LaAs2FeO6 (R3m)

LaAs2FeO6 was derived from LaSb2FeO6 (R3; itself made from BiFeO3 by substitution) by replacing Sb by As.

The geometry is from PBEsol (VASP, 520 eV cutoff) under symmetry constraints. Single-point runs followed with the hybrid HSE06 (VASP) and PBE (GPAW). Values from the machine-learned potential PET-OMat-S follow a separate relaxation.

Computing times, on virtual CPUs of a shared server
Method | k-points | One run
PBEsol (VASP) | 6×6×6 | not given
PBE (GPAW) | 6×6×6 | 20 min on 4 CPUs
HSE06 (VASP) | 3×3×3 | not given
PET-OMat-S | n/a | under 1 s on 1 CPU
One run is the wall time to compute the 10-atom cell from scratch, at fixed geometry with those k-points, plus any analysis of its bands, orbitals and charges, which differs between methods.

The HSE06 k-mesh misses a band edge, which was reached by a step of 0.08 eV along the PBEsol bands. The spins were started parallel, and another order may lie lower.

data_LaAs2FeO6
_symmetry_space_group_name_H-M 'R3m'
_symmetry_Int_Tables_number 160
_cell_length_a 5.826
_cell_length_b 5.826
_cell_length_c 16.996
_cell_angle_alpha 90
_cell_angle_beta 90
_cell_angle_gamma 120
loop_
_atom_site_label
_atom_site_fract_x
_atom_site_fract_y
_atom_site_fract_z
O1 0.3597 0.1798 0.2403
O2 0.0448 0.5224 0.0484
Fe1 0 0 0.2834
As1 0 0 0.4433
As2 0 0 0.966
La1 0 0 0.7873

La has 6 O at 2.27 to 2.56 Å; Fe has 6 O at 1.96 to 2.22 Å; As has 3 O at 1.79 to 1.85 Å.

Property | Method and value
Band gap (eV) | PBEsol gives 0.98, HSE06 gives 3.35, PBE gives 1.07
Formation energy (eV/atom) | PBEsol gives −1.732
Spin moment per atom (μB) | PBEsol gives 0.50, HSE06 gives 0.50, PBE gives 0.50
Volume per atom (Å³) | PBEsol gives 16.65, PET-OMat-S gives 17.32
Bulk modulus (GPa) | PET-OMat-S gives 68
Harmonic-mean hole mass (m_e) | PBE gives 1.08

In PBEsol the valence edge is mainly O p and Fe d; the conduction edge is mainly Fe d.

At 0 K, PET-OMat-S finds no imaginary vibration in a supercell of 80 atoms.